Relaxed structures: InSb

The amount of Ca in InSb was varied, by putting it in place of one In atom (site 2 of 2) in cells of 24 and 12 atoms. In each cell the atoms and the lattice relaxed.

InSb (Cmcm), relaxed in PBEsol (our DFT code):
{"group": "Cmcm", "cell": {"a": 5.99, "b": 6.269, "c": 17.24}, "sites": [["In", "4c", 0, 0.0662, 0.75], ["In", "8f", 0, 0.3928, 0.5862], ["Sb", "4c", 0, 0.4361, 0.25], ["Sb", "8f", 0, 0.1097, 0.0761]]}

InSb (Cmcm), relaxed in LDA (VASP):
{"group": "Cmcm", "cell": {"a": 5.94, "b": 6.217, "c": 17.123}, "sites": [["In", "4c", 0, 0.0653, 0.75], ["In", "8f", 0, 0.3949, 0.5856], ["Sb", "4c", 0, 0.4391, 0.25], ["Sb", "8f", 0, 0.1081, 0.0769]]}

InSb (Cmcm), relaxed in r2SCAN (our DFT code) (doubtful: it relaxed to a cell whose proportions differ from the given one's by over 8%):
{"group": "Cmcm", "cell": {"a": 6.071, "b": 6.123, "c": 18.713}, "sites": [["In", "4c", 0, 0.0431, 0.75], ["In", "8f", 0, 0.4752, 0.591], ["Sb", "4c", 0, 0.4587, 0.25], ["Sb", "8f", 0, 0.0245, 0.0761]]}

InSb (Cmcm), relaxed in HSE06 (our DFT code) (doubtful: this method may have relaxed the cell to another structure than the given one):
{"group": "Cmcm", "cell": {"a": 6.02, "b": 6.179, "c": 18.257}, "sites": [["In", "4c", 0, 0.0666, 0.75], ["In", "8f", 0, 0.4268, 0.5915], ["Sb", "4c", 0, 0.4346, 0.25], ["Sb", "8f", 0, 0.0725, 0.0745]]}

InSb (Cmcm), relaxed in HSE12s (our DFT code) (doubtful: this method may have relaxed the cell to another structure than the given one):
{"group": "Cmcm", "cell": {"a": 6.02, "b": 6.174, "c": 18.291}, "sites": [["In", "4c", 0, 0.0671, 0.75], ["In", "8f", 0, 0.4316, 0.5917], ["Sb", "4c", 0, 0.4344, 0.25], ["Sb", "8f", 0, 0.0677, 0.0746]]}

Ca substituting for In (site 2 of 2) in InSb (Cmcm), 8.33% Ca, relaxed in PBEsol (our DFT code):
24
Lattice="5.9932 0 0 0 -6.259 -0.0439 -2.9966 2.9984 -17.4886" pbc="T T T"
Sb 2.997 -2.608 -16.201
Sb 0 0.534 -16.187
In 0 -2.586 -15.989
In 2.997 0.51 -15.99
In 2.997 -3.636 -13.202
Sb 2.997 -0.463 -13.158
Sb 0 -3.536 -13.138
In 0 -0.392 -13.114
In 0 -2.495 -10.306
In 2.997 0.528 -10.324
Sb 2.997 -2.627 -10.185
Sb 0 0.577 -10.035
Sb 2.997 -3.598 -7.466
Sb 0 -0.968 -7.439
In 2.997 -0.395 -7.279
Ca 0 -4.139 -7.223
Sb 0 -2.821 -4.363
In 2.997 -2.786 -4.411
Sb 2.997 0.311 -4.368
In 0 0.228 -4.321
In 0 -3.732 -1.56
In 2.997 -0.639 -1.505
Sb 2.997 -3.769 -1.326
Sb 0 -0.626 -1.3

Ca substituting for In (site 2 of 2) in InSb (Cmcm), 8.33% Ca, relaxed in r2SCAN (our DFT code) (doubtful: it relaxed to a cell whose proportions differ from the given one's by over 8%):
24
Lattice="6.075 0 0 0 -6.1666 0.0072 -3.0375 3.1054 -18.693" pbc="T T T"
Sb 3.038 -2.994 -17.257
Sb 0 0.087 -17.246
In 0 -2.984 -16.922
In 3.038 0.092 -16.928
Sb 0 -3.207 -13.939
Sb 3.038 -0.159 -13.947
In 3.038 -3.26 -13.837
In 0 -0.112 -13.804
In 0 -2.453 -10.999
In 3.038 0.469 -10.97
Sb 3.038 -2.593 -10.724
Sb 0 0.614 -10.61
Sb 3.038 -3.529 -8.004
Sb 0 -0.739 -8.024
Ca 0 -3.828 -7.705
In 3.038 -0.366 -7.735
In 3.038 -2.915 -4.929
In 0 0.116 -4.93
Sb 0 -2.912 -4.68
Sb 3.038 0.161 -4.734
In 0 -3.089 -1.761
In 3.038 -0.026 -1.753
Sb 3.038 -3.101 -1.384
Sb 0 -0.008 -1.409

Ca substituting for In (site 2 of 2) in InSb (Cmcm), 16.7% Ca, relaxed in PBEsol (our DFT code):
12
Lattice="3.0198 -3.0657 0.0082 3.0198 3.0657 -0.0082 0 -0.0447 18.176" pbc="T T T"
Sb 3.02 -2.733 1.486
In 3.02 0.343 1.744
Sb 3.02 -0.448 4.646
In 3.02 2.624 4.644
In 3.02 0.667 7.439
Sb 3.02 -2.407 7.758
Sb 3.02 2.359 10.334
Ca 3.02 -0.689 10.634
In 3.02 -2.875 13.35
Sb 3.02 0.237 13.655
In 3.02 -0.213 16.532
Sb 3.02 2.867 16.834

Ca substituting for In (site 2 of 2) in InSb (Cmcm), 16.7% Ca, relaxed in LDA (VASP):
12
Lattice="2.9976 -3.0374 0.0025 2.9976 3.0374 -0.0025 0 -0.0106 18.0084" pbc="T T T"
Sb 2.998 -2.77 1.47
In 2.998 0.273 1.698
Sb 2.998 -0.38 4.604
In 2.998 2.662 4.616
In 2.998 0.677 7.392
Sb 2.998 -2.369 7.687
Sb 2.998 2.335 10.273
Ca 2.998 -0.685 10.531
In 2.998 -2.819 13.23
Sb 2.998 0.26 13.516
In 2.998 -0.147 16.377
Sb 2.998 2.898 16.655

Ca substituting for In (site 2 of 2) in InSb (Cmcm), 16.7% Ca, relaxed in r2SCAN (our DFT code):
12
Lattice="3.0496 -3.0822 0.0128 3.0496 3.0822 -0.0128 0 -0.0703 18.7431" pbc="T T T"
Sb 3.05 -2.885 1.501
In 3.05 0.201 1.817
Sb 3.05 -0.211 4.788
In 3.05 2.876 4.838
In 3.05 0.587 7.679
Sb 3.05 -2.506 8.069
Sb 3.05 2.358 10.643
Ca 3.05 -0.705 10.974
In 3.05 -3.026 13.709
Sb 3.05 0.092 14.068
In 3.05 -0.145 16.983
Sb 3.05 2.942 17.39

Ca substituting for In (site 2 of 2) in InSb (Cmcm), 16.7% Ca, relaxed in HSE06 (our DFT code):
12
Lattice="3.0344 -3.0821 0.0123 3.0344 3.0821 -0.0123 0 -0.068 18.6645" pbc="T T T"
Sb 3.034 -2.813 1.498
In 3.034 0.278 1.851
Sb 3.034 -0.357 4.78
In 3.034 2.739 4.825
In 3.034 0.623 7.627
Sb 3.034 -2.462 8.017
Sb 3.034 2.382 10.562
Ca 3.034 -0.678 10.931
In 3.034 -2.98 13.646
Sb 3.034 0.152 14.01
In 3.034 -0.194 16.907
Sb 3.034 2.901 17.332

Ca substituting for In (site 2 of 2) in InSb (Cmcm), 16.7% Ca, relaxed in HSE12s (our DFT code):
12
Lattice="3.0341 -3.0813 0.0109 3.0341 3.0813 -0.0109 0 -0.0595 18.6797" pbc="T T T"
Sb 3.034 -2.83 1.496
In 3.034 0.261 1.851
Sb 3.034 -0.332 4.784
In 3.034 2.763 4.837
In 3.034 0.625 7.634
Sb 3.034 -2.459 8.022
Sb 3.034 2.383 10.565
Ca 3.034 -0.676 10.943
In 3.034 -2.991 13.652
Sb 3.034 0.144 14.023
In 3.034 -0.169 16.919
Sb 3.034 2.923 17.35
